Relaxed structures from a DFT study of Mg on C's site in C (Fd-3m)

They can include metastable forms and reference structures, such as a clean host or a free molecule. Learned potentials proposed many of the starting structures, and made any amorphous part.

A periodic cell (C279Mg, atomic moments summing to 1.4 μB), relaxed in r2SCAN:
280
Lattice="0 -7.1195 10.6792 -7.1195 -10.6792 0 10.6792 0 -7.1195" pbc="T T T"
Mg 3.985 -10.237 -6.675
C 9.322 -1.361 -6.685
C 4.893 -7.56 -5.791
C 6.676 -5.782 -5.786
C 8.454 -4.007 -5.784
C 8.449 -0.442 -5.786
C 2.927 -9.162 -5.587
C 2.196 -10.222 -4.858
C 3.993 -8.427 -4.864
C 5.783 -6.674 -4.896
C 7.564 -4.895 -4.894
C 5.783 -3.115 -4.894
C 9.346 -3.117 -4.894
C 7.565 -1.335 -4.894
C 3.118 -11.127 -3.99
C 1.301 -9.342 -3.966
C 4.894 -9.348 -3.995
C 6.672 -7.566 -4.007
C 3.112 -7.532 -3.97
C 4.895 -5.78 -4.003
C 6.675 -4.003 -4.005
C 4.894 -2.225 -4.004
C 8.456 -2.224 -4.005
C 6.673 -0.445 -4.002
C 2.225 -12.015 -3.11
C 0.429 -10.234 -3.095
C 4.004 -10.233 -3.108
C 5.783 -8.454 -3.114
C 2.218 -8.447 -3.098
C 0.446 -6.672 -3.112
C 4.003 -6.658 -3.099
C 7.562 -6.676 -3.118
C 2.226 -4.89 -3.111
C 5.785 -4.892 -3.115
C 4.005 -3.113 -3.112
C 7.565 -3.114 -3.116
C 5.785 -1.336 -3.114
C 3.115 -12.907 -2.221
C -2.222 -11.123 -2.226
C 1.332 -11.125 -2.218
C 4.896 -11.123 -2.221
C -0.454 -9.343 -2.213
C 3.112 -9.342 -2.218
C 1.331 -7.559 -2.214
C 4.892 -7.561 -2.223
C -0.443 -5.783 -2.223
C 3.115 -5.775 -2.214
C 6.673 -5.784 -2.228
C 1.337 -4.005 -2.224
C 4.895 -4.002 -2.223
C 8.454 -4.004 -2.227
C 3.115 -2.222 -2.222
C 6.676 -2.225 -2.225
C 2.224 -13.795 -1.335
C 0.445 -12.015 -1.331
C 4.005 -12.009 -1.338
C -1.338 -10.234 -1.329
C 2.223 -10.233 -1.331
C 5.784 -10.232 -1.334
C 0.442 -8.453 -1.328
C 4.003 -8.453 -1.332
C 7.562 -8.454 -1.34
C -3.104 -8.449 -1.341
C -1.331 -6.671 -1.334
C 2.224 -6.67 -1.328
C 5.78 -6.674 -1.339
C 0.447 -4.894 -1.333
C 4.005 -4.889 -1.329
C 7.564 -4.894 -1.339
C 2.226 -3.113 -1.331
C 5.787 -3.114 -1.334
C 4.005 -1.332 -1.332
C 3.116 -14.681 -0.45
C 4.896 -12.893 -0.456
C 6.665 -7.565 -0.455
C 8.452 -5.784 -0.452
C 1.335 -12.905 -0.443
C -4.003 -11.118 -0.441
C -0.445 -11.124 -0.442
C 3.113 -11.123 -0.444
C -2.224 -9.342 -0.443
C 1.333 -9.343 -0.441
C 4.892 -9.344 -0.445
C -0.445 -7.562 -0.441
C 3.114 -7.563 -0.442
C -3.977 -7.535 -0.446
C -2.216 -5.776 -0.445
C 1.336 -5.783 -0.441
C 4.895 -5.784 -0.444
C -0.443 -4.006 -0.445
C 3.118 -4.004 -0.44
C 6.677 -4.006 -0.446
C 1.335 -2.228 -0.438
C 4.899 -2.226 -0.443
C 0.447 -13.796 0.446
C 4.008 -13.774 0.423
C -1.332 -12.015 0.447
C 2.224 -12.013 0.445
C 5.786 -12.01 0.441
C -3.114 -10.234 0.447
C 0.444 -10.233 0.447
C 4.003 -10.234 0.444
C -1.334 -8.453 0.447
C 2.225 -8.454 0.447
C 5.78 -8.455 0.442
C -4.872 -8.43 0.42
C -3.1 -6.659 0.442
C 0.446 -6.673 0.448
C 4.005 -6.675 0.446
C 7.55 -6.676 0.426
C -1.33 -4.892 0.445
C 2.227 -4.896 0.449
C 5.789 -4.899 0.445
C 9.345 -4.895 0.44
C 0.448 -3.117 0.447
C 4.021 -3.128 0.45
C 2.249 -1.357 0.469
C 1.338 -14.686 1.334
C -3.975 -12.933 1.338
C -0.443 -12.905 1.336
C 3.115 -12.9 1.33
C -2.221 -11.125 1.338
C 1.334 -11.122 1.335
C 4.893 -11.123 1.332
C -4.004 -9.348 1.331
C -0.444 -9.343 1.337
C 3.114 -9.344 1.335
C 6.668 -9.348 1.33
C -2.223 -7.562 1.335
C 1.336 -7.564 1.337
C 4.893 -7.565 1.334
C 8.422 -7.568 1.297
C -0.444 -5.784 1.337
C 3.117 -5.786 1.337
C 6.675 -5.788 1.331
C 10.24 -5.782 1.321
C 1.338 -4.009 1.34
C 4.904 -4.014 1.336
C -0.437 -2.233 1.338
C -5.63 -11.293 1.518
C 4.032 -15.537 2.181
C -1.33 -13.798 2.225
C 2.227 -13.793 2.223
C -3.102 -12.019 2.232
C 0.446 -12.013 2.224
C 4.003 -12.012 2.222
C -1.333 -10.234 2.226
C 2.225 -10.234 2.224
C 5.781 -10.237 2.223
C -3.117 -8.456 2.223
C 0.446 -8.454 2.226
C 4.004 -8.455 2.224
C 7.553 -8.461 2.217
C -1.334 -6.675 2.226
C 2.226 -6.676 2.226
C 5.785 -6.677 2.223
C 9.318 -6.687 2.188
C 0.447 -4.898 2.228
C 4.01 -4.9 2.227
C 7.567 -4.897 2.223
C 2.232 -3.128 2.235
C -6.65 -12.051 2.268
C -4.868 -10.256 2.258
C 1.331 -16.469 3.115
C -0.444 -14.684 3.114
C 3.122 -14.678 3.111
C -2.218 -12.907 3.117
C 1.334 -12.901 3.113
C 4.894 -12.901 3.111
C -3.974 -11.124 3.148
C -0.443 -11.123 3.115
C 3.114 -11.123 3.113
C 6.667 -11.132 3.113
C 8.425 -9.376 3.11
C -2.222 -9.344 3.116
C 1.336 -9.344 3.114
C 4.893 -9.346 3.113
C -0.444 -7.564 3.115
C 3.116 -7.565 3.115
C 6.672 -7.568 3.112
C -2.226 -5.786 3.114
C 1.337 -5.787 3.116
C 4.897 -5.788 3.115
C -0.444 -4.01 3.119
C 3.12 -4.013 3.119
C -5.784 -12.941 3.154
C -1.333 -15.575 4.003
C 2.204 -15.55 4.015
C -3.111 -13.796 4.006
C 0.434 -13.781 4.004
C 4.004 -13.791 4.003
C -4.888 -12.02 4.02
C -1.333 -12.012 4.006
C 2.225 -12.012 4.003
C 5.78 -12.016 4.004
C -3.099 -10.236 4.02
C 0.446 -10.234 4.003
C 4.005 -10.235 4.003
C 7.551 -10.249 4.004
C -1.333 -8.454 4.003
C 2.227 -8.455 4.003
C 5.784 -8.457 4.003
C 0.447 -6.676 4.004
C 4.007 -6.677 4.004
C 7.563 -6.676 4.003
C -1.336 -4.897 4.004
C 2.229 -4.901 4.008
C 0.448 -3.136 4.025
C -0.445 -16.464 4.893
C -2.222 -14.685 4.893
C 1.308 -14.655 4.899
C -3.999 -12.907 4.9
C -0.449 -12.899 4.893
C 3.114 -12.899 4.895
C -2.217 -11.123 4.902
C 1.336 -11.123 4.893
C 4.894 -11.123 4.895
C -4.004 -9.344 4.896
C -0.443 -9.345 4.892
C 3.117 -9.345 4.893
C 6.672 -9.347 4.894
C -2.226 -7.565 4.891
C 1.337 -7.566 4.892
C 4.897 -7.566 4.893
C -0.445 -5.787 4.893
C 3.118 -5.788 4.894
C 1.337 -4.017 4.904
C -3.109 -15.574 5.78
C 0.435 -15.569 5.791
C -4.891 -13.795 5.784
C -1.336 -13.793 5.785
C 2.221 -13.781 5.791
C -3.111 -12.015 5.788
C 0.445 -12.014 5.781
C 4.004 -12.011 5.786
C -1.33 -10.237 5.784
C 2.227 -10.234 5.782
C 0.447 -8.456 5.781
C 4.007 -8.456 5.782
C -1.336 -6.676 5.779
C 2.228 -6.677 5.782
C 5.79 -6.675 5.78
C 0.446 -4.901 5.786
C -2.214 -16.464 6.665
C -3.999 -14.683 6.668
C -0.448 -14.68 6.678
C -2.224 -12.905 6.675
C 1.334 -12.897 6.679
C -4.004 -11.123 6.673
C -0.442 -11.131 6.668
C 3.115 -11.121 6.676
C -2.227 -9.347 6.666
C 1.337 -9.346 6.669
C -0.445 -7.566 6.666
C 3.12 -7.565 6.67
C 1.339 -5.786 6.67
C -3.096 -17.352 7.547
C -4.887 -15.568 7.549
C 0.448 -10.248 7.55
C -1.339 -8.461 7.548
C -1.334 -15.572 7.565
C -3.113 -13.794 7.563
C -1.333 -12.017 7.562
C -3.115 -10.235 7.561
C 2.227 -8.454 7.562
C 0.447 -6.676 7.557
C -3.972 -16.465 8.42
C -5.785 -14.648 8.414
C -4.003 -12.898 8.45
C -2.226 -11.129 8.45
C -0.446 -9.376 8.42
C 1.337 -7.56 8.444
C -2.22 -14.68 8.453
C -4.865 -17.329 9.31
C -4.89 -13.782 9.335
C -3.114 -12.014 9.342
C -1.338 -10.246 9.338
C 0.436 -8.481 9.314
C -0.634 -7.753 10.035
C -5.632 -16.3 10.056

A periodic cell (C279Mg, charge +2, atomic moments summing to 1.4 μB), relaxed in r2SCAN:
280
Lattice="0 -7.1195 10.6792 -7.1195 -10.6792 0 10.6792 0 -7.1195" pbc="T T T"
Mg 3.978 -10.227 -6.686
C 9.312 -1.365 -6.687
C 4.893 -7.554 -5.787
C 6.676 -5.782 -5.784
C 8.452 -4.007 -5.785
C 8.444 -0.442 -5.788
C 2.923 -9.152 -5.585
C 2.193 -10.223 -4.865
C 3.994 -8.424 -4.865
C 5.785 -6.672 -4.893
C 7.565 -4.894 -4.893
C 5.782 -3.115 -4.894
C 9.344 -3.116 -4.894
C 7.562 -1.336 -4.895
C 3.117 -11.12 -3.992
C 1.301 -9.336 -3.967
C 4.891 -9.347 -3.993
C 6.674 -7.565 -4.006
C 3.108 -7.529 -3.967
C 4.895 -5.779 -4.002
C 6.676 -4.002 -4.005
C 4.894 -2.224 -4.004
C 8.456 -2.223 -4.006
C 6.673 -0.445 -4.002
C 2.223 -12.014 -3.113
C 0.43 -10.234 -3.098
C 4.003 -10.232 -3.108
C 5.784 -8.453 -3.114
C 2.217 -8.447 -3.098
C 0.445 -6.671 -3.112
C 4.005 -6.657 -3.099
C 7.564 -6.674 -3.116
C 2.226 -4.89 -3.11
C 5.785 -4.891 -3.115
C 4.005 -3.113 -3.113
C 7.565 -3.114 -3.115
C 5.785 -1.336 -3.115
C 3.115 -12.906 -2.223
C -2.219 -11.123 -2.226
C 1.333 -11.124 -2.219
C 4.896 -11.125 -2.22
C -0.45 -9.342 -2.214
C 3.112 -9.342 -2.216
C 1.332 -7.558 -2.213
C 4.892 -7.562 -2.222
C -0.442 -5.783 -2.223
C 3.115 -5.775 -2.214
C 6.673 -5.784 -2.227
C 1.336 -4.005 -2.225
C 4.896 -4.002 -2.223
C 8.456 -4.004 -2.227
C 3.115 -2.222 -2.223
C 6.678 -2.224 -2.225
C 2.224 -13.794 -1.336
C 0.446 -12.015 -1.332
C 4.003 -12.012 -1.336
C -1.335 -10.234 -1.331
C 2.223 -10.233 -1.331
C 5.784 -10.233 -1.334
C 0.443 -8.452 -1.328
C 4.002 -8.453 -1.332
C 7.561 -8.454 -1.34
C -3.1 -8.447 -1.34
C -1.33 -6.671 -1.334
C 2.224 -6.67 -1.328
C 5.781 -6.673 -1.338
C 0.447 -4.895 -1.334
C 4.006 -4.889 -1.33
C 7.565 -4.894 -1.339
C 2.227 -3.114 -1.334
C 5.789 -3.114 -1.336
C 4.008 -1.335 -1.335
C 4.898 -12.899 -0.451
C 6.666 -7.566 -0.453
C -3.967 -7.53 -0.453
C 8.453 -5.785 -0.451
C 3.116 -14.683 -0.448
C 1.337 -12.905 -0.443
C -3.989 -11.12 -0.442
C -0.442 -11.124 -0.442
C 3.115 -11.124 -0.444
C -2.217 -9.342 -0.443
C 1.335 -9.343 -0.441
C 4.891 -9.345 -0.445
C -0.442 -7.562 -0.441
C 3.114 -7.563 -0.441
C -2.216 -5.777 -0.446
C 1.336 -5.783 -0.44
C 4.895 -5.784 -0.444
C -0.444 -4.009 -0.447
C 3.118 -4.005 -0.441
C 6.678 -4.006 -0.445
C 1.333 -2.235 -0.441
C 4.902 -2.226 -0.444
C 0.447 -13.796 0.445
C 4.003 -13.783 0.433
C -1.33 -12.016 0.446
C 2.225 -12.013 0.445
C 5.784 -12.011 0.443
C -3.108 -10.234 0.446
C 0.446 -10.234 0.447
C 4.002 -10.234 0.445
C -1.332 -8.453 0.448
C 2.225 -8.454 0.447
C 5.779 -8.456 0.441
C -4.868 -8.428 0.434
C -3.099 -6.661 0.446
C 0.446 -6.674 0.448
C 4.005 -6.675 0.446
C 7.55 -6.675 0.428
C -1.332 -4.893 0.446
C 2.227 -4.896 0.448
C 5.788 -4.897 0.443
C 9.344 -4.895 0.441
C 0.446 -3.12 0.444
C 4.019 -3.124 0.445
C 2.243 -1.351 0.454
C 1.338 -14.686 1.335
C -0.439 -12.906 1.336
C 3.115 -12.902 1.333
C -2.214 -11.126 1.338
C 1.337 -11.123 1.336
C 4.892 -11.124 1.334
C -3.989 -9.346 1.332
C -0.441 -9.344 1.336
C 3.115 -9.344 1.336
C 6.665 -9.349 1.329
C -2.219 -7.561 1.336
C 1.336 -7.564 1.336
C 4.893 -7.566 1.334
C 8.422 -7.574 1.301
C -0.443 -5.784 1.336
C 3.117 -5.787 1.337
C 6.674 -5.788 1.332
C 10.238 -5.788 1.324
C 1.338 -4.01 1.338
C 4.904 -4.013 1.338
C -0.443 -2.236 1.331
C -3.966 -12.938 1.35
C -5.597 -11.306 1.518
C 4.012 -15.553 2.203
C -1.33 -13.798 2.224
C 2.225 -13.793 2.224
C -6.67 -12.029 2.24
C -3.101 -12.02 2.231
C 0.447 -12.013 2.224
C 4.003 -12.013 2.223
C -4.876 -10.243 2.243
C -1.331 -10.234 2.226
C 2.225 -10.234 2.225
C 5.779 -10.237 2.223
C -3.112 -8.454 2.226
C 0.447 -8.454 2.226
C 4.003 -8.455 2.225
C 7.548 -8.462 2.217
C -1.332 -6.674 2.226
C 2.226 -6.676 2.226
C 5.782 -6.677 2.222
C 9.315 -6.683 2.195
C 0.446 -4.897 2.227
C 4.008 -4.899 2.225
C 7.564 -4.896 2.222
C 2.231 -3.127 2.23
C 1.326 -16.468 3.117
C -0.443 -14.685 3.115
C 3.119 -14.675 3.118
C -5.768 -12.935 3.146
C -2.212 -12.91 3.12
C 1.335 -12.901 3.115
C 4.894 -12.901 3.113
C -3.967 -11.139 3.15
C -0.44 -11.124 3.115
C 3.115 -11.123 3.114
C 6.665 -11.132 3.113
C 8.418 -9.381 3.106
C -2.219 -9.344 3.116
C 1.337 -9.344 3.114
C 4.892 -9.346 3.114
C -0.443 -7.564 3.115
C 3.115 -7.565 3.114
C 6.669 -7.568 3.112
C -2.225 -5.785 3.114
C 1.337 -5.787 3.115
C 4.897 -5.788 3.115
C -0.444 -4.008 3.116
C 3.123 -4.015 3.12
C -1.335 -15.574 4.003
C 2.198 -15.547 4.012
C -3.112 -13.796 4.004
C 0.433 -13.782 4.002
C 4.004 -13.788 4.006
C -4.889 -12.019 4.016
C -1.333 -12.012 4.006
C 2.225 -12.011 4.004
C 5.781 -12.016 4.005
C -3.104 -10.232 4.014
C 0.447 -10.234 4.004
C 4.004 -10.234 4.005
C 7.548 -10.25 4.005
C -1.332 -8.454 4.004
C 2.226 -8.455 4.004
C 5.782 -8.457 4.004
C 0.446 -6.675 4.004
C 4.005 -6.677 4.004
C 7.558 -6.676 4.003
C -1.335 -4.896 4.004
C 2.226 -4.899 4.006
C 0.442 -3.125 4.014
C -0.447 -16.463 4.894
C -2.221 -14.685 4.894
C 1.306 -14.653 4.905
C -3.996 -12.909 4.902
C -0.447 -12.9 4.895
C 3.114 -12.897 4.897
C -2.217 -11.127 4.9
C 1.336 -11.122 4.894
C 4.893 -11.123 4.895
C -4.005 -9.345 4.895
C -0.443 -9.345 4.892
C 3.116 -9.344 4.893
C 6.67 -9.347 4.894
C -2.226 -7.565 4.891
C 1.336 -7.565 4.892
C 4.896 -7.565 4.893
C -0.444 -5.786 4.893
C 3.118 -5.787 4.893
C 1.34 -4.011 4.899
C -3.112 -15.574 5.78
C 0.432 -15.568 5.791
C -4.894 -13.795 5.783
C -1.337 -13.792 5.784
C 2.22 -13.779 5.792
C -3.113 -12.015 5.787
C 0.444 -12.014 5.782
C 4.004 -12.01 5.787
C -1.333 -10.236 5.782
C 2.227 -10.233 5.783
C 0.446 -8.456 5.781
C 4.006 -8.455 5.782
C -1.337 -6.676 5.78
C 2.227 -6.676 5.782
C 5.787 -6.675 5.782
C 0.444 -4.897 5.784
C -2.215 -16.462 6.667
C -3.997 -14.682 6.668
C -0.448 -14.679 6.679
C -2.223 -12.905 6.675
C 1.333 -12.896 6.68
C -4.005 -11.125 6.673
C -0.444 -11.132 6.667
C 3.115 -11.12 6.676
C -2.229 -9.348 6.665
C 1.336 -9.345 6.67
C -0.446 -7.566 6.666
C 3.119 -7.565 6.67
C 1.339 -5.785 6.669
C 0.447 -10.248 7.55
C -1.341 -8.461 7.548
C -3.099 -17.355 7.55
C -4.888 -15.57 7.551
C -1.334 -15.572 7.565
C -3.114 -13.794 7.563
C -1.335 -12.018 7.562
C -3.117 -10.236 7.561
C 2.227 -8.454 7.562
C 0.445 -6.676 7.556
C -3.965 -16.455 8.419
C -5.772 -14.655 8.424
C -4.001 -12.899 8.45
C -2.228 -11.131 8.448
C -0.452 -9.379 8.419
C 1.334 -7.561 8.443
C -2.215 -14.679 8.452
C -4.867 -17.341 9.317
C -4.889 -13.783 9.339
C -3.115 -12.015 9.343
C -1.342 -10.249 9.337
C 0.435 -8.483 9.313
C -0.638 -7.765 10.039
C -5.589 -16.28 10.051

A periodic cell (C279Mg, charge -1, atomic moments summing to 0.7 μB), relaxed in r2SCAN:
280
Lattice="0 -7.1195 10.6792 -7.1195 -10.6792 0 10.6792 0 -7.1195" pbc="T T T"
Mg 4.007 -10.235 -6.675
C 9.314 -1.358 -6.7
C 4.888 -7.566 -5.789
C 6.675 -5.783 -5.785
C 8.452 -4.004 -5.785
C 8.448 -0.442 -5.786
C 2.938 -9.187 -5.608
C 2.187 -10.209 -4.858
C 3.978 -8.43 -4.865
C 5.78 -6.677 -4.897
C 7.564 -4.894 -4.895
C 5.782 -3.115 -4.895
C 9.347 -3.111 -4.897
C 7.563 -1.333 -4.897
C 3.114 -11.119 -3.998
C 1.297 -9.348 -3.967
C 4.892 -9.346 -3.999
C 6.671 -7.566 -4.007
C 3.115 -7.535 -3.972
C 4.893 -5.781 -4.003
C 6.675 -4.003 -4.006
C 4.893 -2.226 -4.004
C 8.456 -2.222 -4.007
C 6.672 -0.446 -4.002
C 2.225 -12.012 -3.114
C 0.425 -10.231 -3.093
C 4.003 -10.232 -3.112
C 5.78 -8.455 -3.115
C 2.216 -8.448 -3.1
C 0.444 -6.672 -3.112
C 3.999 -6.657 -3.098
C 7.562 -6.675 -3.118
C 2.225 -4.89 -3.11
C 5.784 -4.892 -3.116
C 4.004 -3.113 -3.112
C 7.566 -3.113 -3.117
C 5.785 -1.336 -3.115
C 3.114 -12.906 -2.223
C -2.22 -11.125 -2.226
C 1.331 -11.124 -2.22
C 4.894 -11.122 -2.223
C -0.455 -9.344 -2.212
C 3.11 -9.341 -2.22
C 1.331 -7.56 -2.216
C 4.889 -7.56 -2.225
C -0.443 -5.782 -2.223
C 3.115 -5.774 -2.214
C 6.672 -5.784 -2.228
C 1.336 -4.003 -2.224
C 4.895 -4.003 -2.223
C 8.454 -4.004 -2.228
C 3.114 -2.222 -2.222
C 6.677 -2.225 -2.225
C 2.224 -13.795 -1.336
C 0.446 -12.015 -1.332
C 4.004 -12.01 -1.338
C -1.338 -10.233 -1.328
C 2.222 -10.233 -1.332
C 5.783 -10.233 -1.334
C 0.442 -8.452 -1.328
C 4.001 -8.453 -1.333
C 7.56 -8.454 -1.339
C -3.101 -8.449 -1.34
C -1.33 -6.67 -1.334
C 2.223 -6.67 -1.329
C 5.777 -6.675 -1.341
C 0.446 -4.892 -1.333
C 4.003 -4.888 -1.329
C 7.565 -4.895 -1.339
C 2.223 -3.109 -1.33
C 5.788 -3.115 -1.335
C 4.007 -1.333 -1.332
C 4.894 -12.896 -0.454
C 6.661 -7.564 -0.457
C 8.45 -5.786 -0.452
C 3.114 -14.683 -0.448
C 1.335 -12.906 -0.443
C -3.996 -11.121 -0.443
C -0.444 -11.125 -0.442
C 3.112 -11.123 -0.445
C -2.222 -9.342 -0.442
C 1.333 -9.343 -0.441
C 4.89 -9.343 -0.446
C -0.444 -7.561 -0.441
C 3.113 -7.562 -0.442
C -3.973 -7.536 -0.442
C -2.215 -5.774 -0.444
C 1.335 -5.781 -0.441
C 4.893 -5.784 -0.445
C -0.444 -4.002 -0.445
C 3.117 -4.002 -0.44
C 6.677 -4.007 -0.446
C 1.332 -2.22 -0.439
C 4.901 -2.227 -0.444
C 0.448 -13.797 0.446
C 4.007 -13.779 0.428
C -1.331 -12.015 0.447
C 2.224 -12.014 0.446
C 5.784 -12.011 0.442
C -3.111 -10.234 0.448
C 0.444 -10.234 0.447
C 4.002 -10.235 0.444
C -1.333 -8.452 0.448
C 2.224 -8.454 0.447
C 5.778 -8.456 0.441
C -4.865 -8.431 0.422
C -3.098 -6.658 0.443
C 0.445 -6.672 0.448
C 4.003 -6.674 0.446
C 7.545 -6.68 0.423
C -1.33 -4.889 0.445
C 2.226 -4.893 0.449
C 5.789 -4.9 0.445
C 9.345 -4.898 0.442
C 0.447 -3.111 0.446
C 4.024 -3.129 0.45
C 2.256 -1.357 0.471
C 1.337 -14.689 1.336
C -3.971 -12.932 1.335
C -0.442 -12.906 1.336
C 3.114 -12.904 1.332
C -2.218 -11.125 1.338
C 1.334 -11.123 1.335
C 4.891 -11.125 1.333
C -3.997 -9.347 1.336
C -0.443 -9.342 1.337
C 3.113 -9.345 1.335
C 6.666 -9.347 1.331
C -2.221 -7.561 1.336
C 1.335 -7.563 1.336
C 4.892 -7.565 1.334
C 8.417 -7.562 1.296
C -0.444 -5.782 1.337
C 3.115 -5.785 1.337
C 6.673 -5.789 1.33
C 10.234 -5.79 1.327
C 1.337 -4.005 1.339
C 4.905 -4.015 1.335
C -0.44 -2.222 1.331
C -5.605 -11.283 1.515
C 4.027 -15.553 2.195
C -1.33 -13.798 2.226
C 2.227 -13.799 2.227
C -3.1 -12.018 2.233
C 0.447 -12.014 2.225
C 4.002 -12.015 2.223
C -1.331 -10.233 2.227
C 2.224 -10.234 2.225
C 5.779 -10.238 2.222
C -3.114 -8.455 2.225
C 0.447 -8.453 2.226
C 4.003 -8.456 2.224
C 7.55 -8.461 2.216
C -1.333 -6.674 2.226
C 2.226 -6.675 2.226
C 5.783 -6.677 2.223
C 9.307 -6.702 2.186
C 0.447 -4.895 2.227
C 4.009 -4.899 2.227
C 7.565 -4.9 2.225
C 2.232 -3.125 2.232
C -6.652 -12.036 2.255
C -4.858 -10.257 2.262
C 1.33 -16.469 3.114
C -0.445 -14.684 3.114
C 3.117 -14.687 3.119
C -5.786 -12.931 3.147
C -2.217 -12.906 3.117
C 1.333 -12.903 3.114
C 4.891 -12.906 3.113
C -0.443 -11.124 3.115
C 3.113 -11.125 3.113
C 6.663 -11.134 3.114
C 8.421 -9.373 3.116
C -2.22 -9.343 3.118
C 1.336 -9.344 3.115
C 4.892 -9.347 3.113
C -0.443 -7.563 3.116
C 3.115 -7.565 3.114
C 6.67 -7.568 3.112
C -2.226 -5.785 3.115
C 1.336 -5.785 3.116
C 4.896 -5.788 3.114
C -0.445 -4.006 3.117
C 3.119 -4.01 3.118
C -3.968 -11.119 3.151
C -1.334 -15.575 4.003
C 2.195 -15.552 4.029
C -3.112 -13.795 4.006
C 0.429 -13.78 4.006
C 4.002 -13.797 4.004
C -4.888 -12.018 4.018
C -1.335 -12.011 4.008
C 2.224 -12.014 4.004
C 5.778 -12.019 4.003
C 7.546 -10.251 4.001
C -3.096 -10.234 4.024
C 0.446 -10.234 4.004
C 4.003 -10.236 4.003
C -1.333 -8.454 4.004
C 2.226 -8.455 4.004
C 5.782 -8.457 4.003
C 0.447 -6.675 4.005
C 4.006 -6.677 4.004
C 7.562 -6.676 4.002
C -1.335 -4.896 4.003
C 2.228 -4.899 4.007
C 0.448 -3.131 4.022
C -0.446 -16.464 4.893
C -2.223 -14.684 4.893
C 1.303 -14.656 4.892
C -4.001 -12.905 4.9
C -0.452 -12.898 4.892
C 3.112 -12.902 4.896
C -2.216 -11.121 4.904
C 1.335 -11.124 4.894
C 4.892 -11.125 4.895
C -4.005 -9.343 4.896
C -0.443 -9.344 4.894
C 3.116 -9.346 4.893
C 6.67 -9.348 4.894
C -2.227 -7.564 4.891
C 1.336 -7.566 4.893
C 4.896 -7.567 4.892
C -0.445 -5.786 4.893
C 3.117 -5.787 4.894
C 1.336 -4.014 4.903
C -3.11 -15.575 5.78
C 0.433 -15.569 5.791
C -4.892 -13.795 5.784
C -1.338 -13.792 5.785
C 2.219 -13.784 5.791
C -3.112 -12.014 5.789
C 0.443 -12.016 5.781
C 4.002 -12.013 5.785
C -1.33 -10.237 5.786
C 2.226 -10.234 5.783
C 0.446 -8.456 5.782
C 4.005 -8.456 5.782
C -1.336 -6.676 5.78
C 2.227 -6.677 5.783
C 5.789 -6.675 5.779
C 0.445 -4.9 5.787
C -2.214 -16.465 6.664
C -4.001 -14.684 6.669
C -0.449 -14.681 6.677
C -2.225 -12.905 6.676
C 1.333 -12.899 6.677
C -4.006 -11.123 6.673
C -0.441 -11.131 6.668
C 3.114 -11.122 6.676
C -2.227 -9.346 6.668
C 1.336 -9.347 6.67
C -0.447 -7.567 6.668
C 3.119 -7.566 6.67
C 1.337 -5.787 6.671
C -3.094 -17.353 7.545
C 0.444 -10.248 7.55
C -1.342 -8.46 7.55
C -4.887 -15.572 7.551
C -1.334 -15.572 7.565
C -3.114 -13.794 7.564
C -1.335 -12.017 7.563
C -3.117 -10.235 7.562
C 2.225 -8.453 7.563
C 0.445 -6.677 7.56
C -3.967 -16.469 8.418
C -5.787 -14.658 8.422
C -0.443 -9.373 8.422
C 1.335 -7.562 8.448
C -2.219 -14.68 8.454
C -4.004 -12.9 8.451
C -2.227 -11.127 8.451
C -4.857 -17.331 9.308
C -4.891 -13.786 9.338
C -3.115 -12.014 9.342
C -1.34 -10.243 9.338
C 0.421 -8.478 9.314
C -5.604 -16.304 10.055
C -0.622 -7.724 10.056
